Trigonal WSnSSe3 from first principles

WSnSSe3 was derived from WMoSSe3 (P3m1; itself made from MoSe2 by substitution) by replacing Mo by Sn.

How was it computed?
We optimised the atoms and lattice with plane-wave PBE+D3(BJ) in VASP, keeping the symmetry.

Computing times, on virtual CPUs of a shared server
Method | k-points | One run
PBE+D3(BJ) (VASP) | 12×12×3 | 2.3 min on 1 CPU
MS2 (VASP) | 12×12×3 | 6.3 min on 1 CPU
One run is the wall time to compute the 6-atom cell from scratch, at fixed geometry with those k-points, plus any analysis of its bands, orbitals and charges, which differs between methods.

The density of states is a broadened average over interpolated bands, and can be 20% or more from the value at the Fermi level itself. The formation energy's elemental references include the S8 molecule.

Where are the atoms?
The crystal is trigonal (P3m1). Its primitive cell in POSCAR format:
WSnSSe3
1.0
3.4325 0 0
-1.7163 2.9727 0
0 0 12.7107
S Se Sn W
1 3 1 1
Direct
0 0 0.1273
0.6667 0.3333 0.8975
0 0 0.3723
0.6667 0.3333 0.6075
0 0 0.7528
0.6667 0.3333 0.2425

What does the calculation predict?
Method | Formation energy (eV/atom) | Volume per atom (Å³) | Density of states at E_F (states/eV per atom)
PBE+D3(BJ) | −0.279 | 21.62 | 0.36

It has no band gap in PBE+D3(BJ), and the states at the Fermi level are mainly Se p.